Hexagonal BaSiTeO6 from first principles

This crystal was modelled from BaGeTeO6 (P-6c2) by replacing Ge by Si.

Structure relaxed by r2SCAN in our DFT code. Also run on that structure: G0W0@HSE06 (VASP). Relaxed separately: PBEsol (our DFT code).

Computing times, on virtual CPUs of a shared AMD EPYC server
Method | k-points | One run
r2SCAN (our DFT code) | 5×5×2 | 48 s on 1 CPU
PBEsol (our DFT code) | 5×5×2 | 36 s on 1 CPU
DD-r2SCANH (VASP) | 3×3×1 | not given
HSE06 (VASP) | 4×4×2 | not given
G0W0@HSE06 (VASP) | 3×3×1 | not given
evGW0@r2SCAN (VASP) | 3×3×1 | not given
One run is the wall time to compute the 18-atom cell from scratch, at fixed geometry with those k-points, plus any analysis of its bands, orbitals and charges, which differs between methods. One run of DD-r2SCANH (VASP) leaves out the run for its permittivity. Semilocal runs correct the energies, forces and stresses of HSE06 (VASP) for a coarse k-mesh, and a single run's time leaves them out.

The G0W0@HSE06 gap is rough, as its basis and k-mesh aren't fully converged. Spin-orbit coupling is left out of the properties listed below, though the crystal holds Te.

The crystal is hexagonal (P-6c2). Its primitive cell in extended XYZ format, in Å:
18
Lattice="4.9803 0 0 -2.4902 4.3131 0 0 0 11.6649" pbc="T T T"
O -0.895 1.71 1.049
O -0.562 4.233 4.784
O 1.457 2.683 1.049
O -0.895 1.71 4.784
O -0.562 4.233 1.049
O 1.457 2.683 4.784
O 0.562 4.233 10.616
O -1.457 2.683 6.881
O 0.895 1.71 10.616
O 0.562 4.233 6.881
O -1.457 2.683 10.616
O 0.895 1.71 6.881
Si 0 2.875 0
Si 0 2.875 5.832
Te 2.49 1.438 0
Te 2.49 1.438 5.832
Ba 0 0 2.916
Ba 0 0 8.749

At 0 K, r2SCAN finds no imaginary vibration at the zone centre.

Property | r2SCAN | G0W0@HSE06 | PBEsol
Band gap (eV) | 4.10 | 6.65 | 3.30
Formation energy (eV/atom) | −2.292 | n/a | −2.201
Volume per atom (Å³) | 13.92 | n/a | 13.85
Mean static permittivity | 8.8 | n/a | 9.4

In r2SCAN the gap is indirect; the valence edge is mainly O p; the conduction edge is mainly O p, Te s and Ba s. The self-consistent evGW0@r2SCAN in the program VASP gives a band gap of 6.49 eV.